Relaxed structures: CoNi2Cu3Sn2

A uniaxial stress strained CoNi2Cu3Sn2 along [100]. Positive strain is tensile. Indices refer to the conventional cell of the ordered crystal (Pm). The atoms and the rest of the lattice relaxed, so that the only stress is the imposed one.

CoNi2Cu3Sn2 (Pm), relaxed in r2SCAN (VASP):
{"group": "Pm", "cell": {"a": 4.716, "b": 4.258, "c": 5.226, "beta": 90.78}, "sites": [["Co", "1b", 0.6657, 0.5, 0.9902], ["Cu", "1a", 0.8524, 0, 0.7503], ["Cu", "1b", 0.1453, 0.5, 0.2499], ["Cu", "1b", 0.1521, 0.5, 0.7521], ["Ni", "1a", 0.3265, 0, 0.5085], ["Ni", "1a", 0.8484, 0, 0.2469], ["Sn", "1a", 0.3516, 0, 0.0123], ["Sn", "1b", 0.658, 0.5, 0.4899]]}

CoNi2Cu3Sn2 (Pm), relaxed in LDA (SIESTA):
{"group": "Pm", "cell": {"a": 4.682, "b": 4.186, "c": 5.16, "beta": 90.63}, "sites": [["Co", "1b", 0.6749, 0.5, 0.9915], ["Cu", "1a", 0.8556, 0, 0.7506], ["Cu", "1b", 0.1423, 0.5, 0.2506], ["Cu", "1b", 0.1503, 0.5, 0.7518], ["Ni", "1a", 0.3184, 0, 0.5067], ["Ni", "1a", 0.8503, 0, 0.2469], ["Sn", "1a", 0.3551, 0, 0.0102], ["Sn", "1b", 0.6532, 0.5, 0.4917]]}

CoNi2Cu3Sn2 (Pm), -3% uniaxial strain along [100], relaxed in PBEsol (VASP):
{"group": "Pm", "cell": {"a": 4.558, "b": 4.277, "c": 5.278, "beta": 90.56}, "sites": [["Co", "1b", 0.6706, 0.5, 0.9927], ["Cu", "1a", 0.8464, 0, 0.7493], ["Cu", "1b", 0.151, 0.5, 0.2475], ["Cu", "1b", 0.1571, 0.5, 0.7522], ["Ni", "1a", 0.3241, 0, 0.5067], ["Ni", "1a", 0.8438, 0, 0.2496], ["Sn", "1a", 0.3464, 0, 0.0102], ["Sn", "1b", 0.6607, 0.5, 0.4918]]}

CoNi2Cu3Sn2 (Pm), -3% uniaxial strain along [100], relaxed in r2SCAN (VASP):
{"group": "Pm", "cell": {"a": 4.575, "b": 4.294, "c": 5.297, "beta": 90.59}, "sites": [["Co", "1b", 0.6692, 0.5, 0.9922], ["Cu", "1a", 0.8463, 0, 0.7494], ["Cu", "1b", 0.1506, 0.5, 0.2478], ["Cu", "1b", 0.1575, 0.5, 0.7518], ["Ni", "1a", 0.3249, 0, 0.5073], ["Ni", "1a", 0.8438, 0, 0.2493], ["Sn", "1a", 0.3463, 0, 0.011], ["Sn", "1b", 0.6614, 0.5, 0.4913]]}

CoNi2Cu3Sn2 (Pm), -3% uniaxial strain along [100], relaxed in LDA (SIESTA):
{"group": "Pm", "cell": {"a": 4.541, "b": 4.224, "c": 5.227, "beta": 90.52}, "sites": [["Co", "1b", 0.6753, 0.5, 0.9927], ["Cu", "1a", 0.8492, 0, 0.7492], ["Cu", "1b", 0.1481, 0.5, 0.2479], ["Cu", "1b", 0.1552, 0.5, 0.7524], ["Ni", "1a", 0.3192, 0, 0.5064], ["Ni", "1a", 0.846, 0, 0.2492], ["Sn", "1a", 0.3491, 0, 0.0098], ["Sn", "1b", 0.6578, 0.5, 0.4923]]}

CoNi2Cu3Sn2 (Pm), -1.5% uniaxial strain along [100], relaxed in PBEsol (VASP):
{"group": "Pm", "cell": {"a": 4.629, "b": 4.26, "c": 5.238, "beta": 90.66}, "sites": [["Co", "1b", 0.6691, 0.5, 0.9919], ["Cu", "1a", 0.8494, 0, 0.75], ["Cu", "1b", 0.1481, 0.5, 0.2486], ["Cu", "1b", 0.1546, 0.5, 0.7519], ["Ni", "1a", 0.3249, 0, 0.5071], ["Ni", "1a", 0.8462, 0, 0.2485], ["Sn", "1a", 0.3492, 0, 0.0107], ["Sn", "1b", 0.6586, 0.5, 0.4913]]}

CoNi2Cu3Sn2 (Pm), -1.5% uniaxial strain along [100], relaxed in r2SCAN (VASP):
{"group": "Pm", "cell": {"a": 4.646, "b": 4.277, "c": 5.256, "beta": 90.7}, "sites": [["Co", "1b", 0.667, 0.5, 0.9913], ["Cu", "1a", 0.8502, 0, 0.7499], ["Cu", "1b", 0.1474, 0.5, 0.2487], ["Cu", "1b", 0.1546, 0.5, 0.7519], ["Ni", "1a", 0.3262, 0, 0.5078], ["Ni", "1a", 0.846, 0, 0.2481], ["Sn", "1a", 0.3491, 0, 0.0116], ["Sn", "1b", 0.6594, 0.5, 0.4907]]}

CoNi2Cu3Sn2 (Pm), -1.5% uniaxial strain along [100], relaxed in LDA (SIESTA):
{"group": "Pm", "cell": {"a": 4.612, "b": 4.206, "c": 5.19, "beta": 90.6}, "sites": [["Co", "1b", 0.6748, 0.5, 0.9919], ["Cu", "1a", 0.8524, 0, 0.75], ["Cu", "1b", 0.1452, 0.5, 0.2492], ["Cu", "1b", 0.1527, 0.5, 0.7521], ["Ni", "1a", 0.3191, 0, 0.5068], ["Ni", "1a", 0.8482, 0, 0.248], ["Sn", "1a", 0.3521, 0, 0.0102], ["Sn", "1b", 0.6556, 0.5, 0.4917]]}

CoNi2Cu3Sn2 (Pm), +1.5% uniaxial strain along [100], relaxed in PBEsol (VASP):
{"group": "Pm", "cell": {"a": 4.77, "b": 4.217, "c": 5.183, "beta": 90.79}, "sites": [["Co", "1b", 0.6683, 0.5, 0.99], ["Cu", "1a", 0.8547, 0, 0.7511], ["Cu", "1b", 0.1428, 0.5, 0.2509], ["Cu", "1b", 0.1506, 0.5, 0.7518], ["Ni", "1a", 0.3238, 0, 0.508], ["Ni", "1a", 0.85, 0, 0.2465], ["Sn", "1a", 0.3544, 0, 0.0117], ["Sn", "1b", 0.6553, 0.5, 0.4901]]}

CoNi2Cu3Sn2 (Pm), +1.5% uniaxial strain along [100], relaxed in r2SCAN (VASP):
{"group": "Pm", "cell": {"a": 4.788, "b": 4.236, "c": 5.199, "beta": 90.87}, "sites": [["Co", "1b", 0.6649, 0.5, 0.9886], ["Cu", "1a", 0.8554, 0, 0.7507], ["Cu", "1b", 0.1419, 0.5, 0.2513], ["Cu", "1b", 0.1506, 0.5, 0.7524], ["Ni", "1a", 0.3264, 0, 0.5092], ["Ni", "1a", 0.8503, 0, 0.2457], ["Sn", "1a", 0.3542, 0, 0.0131], ["Sn", "1b", 0.6564, 0.5, 0.4889]]}

CoNi2Cu3Sn2 (Pm), +1.5% uniaxial strain along [100], relaxed in LDA (SIESTA):
{"group": "Pm", "cell": {"a": 4.752, "b": 4.163, "c": 5.136, "beta": 90.69}, "sites": [["Co", "1b", 0.676, 0.5, 0.991], ["Cu", "1a", 0.8585, 0, 0.7515], ["Cu", "1b", 0.1394, 0.5, 0.2516], ["Cu", "1b", 0.1482, 0.5, 0.7515], ["Ni", "1a", 0.3166, 0, 0.5066], ["Ni", "1a", 0.8521, 0, 0.2461], ["Sn", "1a", 0.3583, 0, 0.0104], ["Sn", "1b", 0.6508, 0.5, 0.4914]]}

CoNi2Cu3Sn2 (Pm), +3% uniaxial strain along [100], relaxed in PBEsol (VASP):
{"group": "Pm", "cell": {"a": 4.84, "b": 4.193, "c": 5.163, "beta": 90.92}, "sites": [["Co", "1b", 0.6688, 0.5, 0.9887], ["Cu", "1a", 0.8572, 0, 0.7517], ["Cu", "1b", 0.1402, 0.5, 0.2519], ["Cu", "1b", 0.1491, 0.5, 0.7519], ["Ni", "1a", 0.322, 0, 0.5086], ["Ni", "1a", 0.8517, 0, 0.2457], ["Sn", "1a", 0.3571, 0, 0.0124], ["Sn", "1b", 0.6539, 0.5, 0.4892]]}

CoNi2Cu3Sn2 (Pm), +3% uniaxial strain along [100], relaxed in r2SCAN (VASP):
{"group": "Pm", "cell": {"a": 4.858, "b": 4.213, "c": 5.178, "beta": 90.98}, "sites": [["Co", "1b", 0.6644, 0.5, 0.9868], ["Cu", "1a", 0.8582, 0, 0.7511], ["Cu", "1b", 0.1396, 0.5, 0.2527], ["Cu", "1b", 0.1488, 0.5, 0.7528], ["Ni", "1a", 0.3255, 0, 0.5101], ["Ni", "1a", 0.8518, 0, 0.2447], ["Sn", "1a", 0.3565, 0, 0.0141], ["Sn", "1b", 0.6553, 0.5, 0.4877]]}

CoNi2Cu3Sn2 (Pm), +3% uniaxial strain along [100], relaxed in LDA (SIESTA):
{"group": "Pm", "cell": {"a": 4.822, "b": 4.139, "c": 5.116, "beta": 90.72}, "sites": [["Co", "1b", 0.678, 0.5, 0.9909], ["Cu", "1a", 0.8614, 0, 0.7524], ["Cu", "1b", 0.1367, 0.5, 0.2522], ["Cu", "1b", 0.1464, 0.5, 0.7511], ["Ni", "1a", 0.314, 0, 0.506], ["Ni", "1a", 0.8535, 0, 0.2456], ["Sn", "1a", 0.3617, 0, 0.0103], ["Sn", "1b", 0.6484, 0.5, 0.4914]]}

CoNi2Cu3Sn2 (Pm), +3% uniaxial strain along [100], other dimensions held, relaxed in PBEsol (VASP):
{"group": "Pm", "cell": {"a": 4.84, "b": 4.239, "c": 5.208, "beta": 90.75}, "sites": [["Co", "1b", 0.6678, 0.5, 0.9894], ["Cu", "1a", 0.8568, 0, 0.7514], ["Cu", "1b", 0.1409, 0.5, 0.2513], ["Cu", "1b", 0.1495, 0.5, 0.7522], ["Ni", "1a", 0.3229, 0, 0.508], ["Ni", "1a", 0.8509, 0, 0.246], ["Sn", "1a", 0.3564, 0, 0.0121], ["Sn", "1b", 0.6548, 0.5, 0.4897]]}

CoNi2Cu3Sn2 (Pm), +3% uniaxial strain along [100], other dimensions held, relaxed in r2SCAN (VASP):
{"group": "Pm", "cell": {"a": 4.858, "b": 4.258, "c": 5.225, "beta": 90.8}, "sites": [["Co", "1b", 0.6641, 0.5, 0.9881], ["Cu", "1a", 0.8577, 0, 0.7511], ["Cu", "1b", 0.1403, 0.5, 0.2516], ["Cu", "1b", 0.1497, 0.5, 0.7525], ["Ni", "1a", 0.3254, 0, 0.5092], ["Ni", "1a", 0.8507, 0, 0.2452], ["Sn", "1a", 0.3559, 0, 0.0136], ["Sn", "1b", 0.6562, 0.5, 0.4887]]}

CoNi2Cu3Sn2 (Pm), +3% uniaxial strain along [100], other dimensions held, relaxed in LDA (SIESTA):
{"group": "Pm", "cell": {"a": 4.822, "b": 4.186, "c": 5.161, "beta": 90.64}, "sites": [["Co", "1b", 0.6769, 0.5, 0.9908], ["Cu", "1a", 0.861, 0, 0.7518], ["Cu", "1b", 0.1371, 0.5, 0.2521], ["Cu", "1b", 0.1468, 0.5, 0.7518], ["Ni", "1a", 0.3149, 0, 0.5062], ["Ni", "1a", 0.8532, 0, 0.2454], ["Sn", "1a", 0.3609, 0, 0.0105], ["Sn", "1b", 0.6494, 0.5, 0.4914]]}
